Relaxed structures: CaAl2Ge2

Films of CaAl2Ge2 with (11-20) faces were cut to different thicknesses. Each has the bulk's composition, and bare surfaces. The in-plane lattice was held at the bulk's, and all atoms relaxed.

CaAl2Ge2 (P-3m1), relaxed in PBE (GPAW):
{"group": "P-3m1", "cell": {"a": 4.214, "c": 7.171}, "sites": [["Al", "2d", "1/3", "2/3", 0.6281], ["Ca", "1a", 0, 0, 0], ["Ge", "2d", "1/3", "2/3", 0.2587]]}

The (11-20) surface of CaAl2Ge2 (P-3m1), 4.2 Å film, relaxed in PBE (GPAW):
10
Lattice="7.1715 0 0 0 7.2982 0 0 0 15.1068" pbc="T T F"
Ge 5.269 1.237 6.26
Ge 1.903 6.061 6.26
Al 2.74 1.097 6.808
Ca 0 3.649 6.842
Al 4.432 6.201 6.808
Ca 0 0 8.265
Al 4.432 2.552 8.299
Al 2.74 4.746 8.299
Ge 1.903 2.412 8.846
Ge 5.269 4.886 8.846

The (11-20) surface of CaAl2Ge2 (P-3m1), 6.3 Å film, relaxed in PBE (GPAW):
15
Lattice="7.1715 0 0 0 7.2982 0 0 0 17.2136" pbc="T T F"
Ge 5.226 1.293 6.251
Ge 1.945 6.005 6.251
Ca 0 3.649 6.555
Al 2.751 1.072 6.713
Al 4.42 6.226 6.713
Ca 0 0 8.607
Al 4.589 2.242 8.607
Ge 1.853 2.554 8.607
Ge 5.319 4.745 8.607
Al 2.583 5.056 8.607
Al 2.751 1.072 10.5
Al 4.42 6.226 10.5
Ca 0 3.649 10.659
Ge 5.226 1.293 10.962
Ge 1.945 6.005 10.962

The (11-20) surface of CaAl2Ge2 (P-3m1), 8.4 Å film, relaxed in PBE (GPAW):
20
Lattice="7.1715 0 0 0 7.2982 0 0 0 19.3204" pbc="T T F"
Ge 5.212 1.302 6.281
Ge 1.96 5.996 6.281
Al 2.751 1.069 6.736
Ca 0 3.649 6.657
Al 4.42 6.229 6.736
Ca 0 0 8.44
Al 4.508 2.391 8.56
Ge 1.833 2.477 8.645
Ge 5.339 4.821 8.645
Al 2.664 4.907 8.56
Ge 5.339 1.172 10.675
Ge 1.833 6.126 10.675
Al 2.664 1.258 10.76
Al 4.508 6.04 10.76
Ca 0 3.649 10.881
Al 4.42 2.58 12.584
Al 2.751 4.718 12.584
Ca 0 0 12.663
Ge 1.96 2.347 13.039
Ge 5.212 4.951 13.039
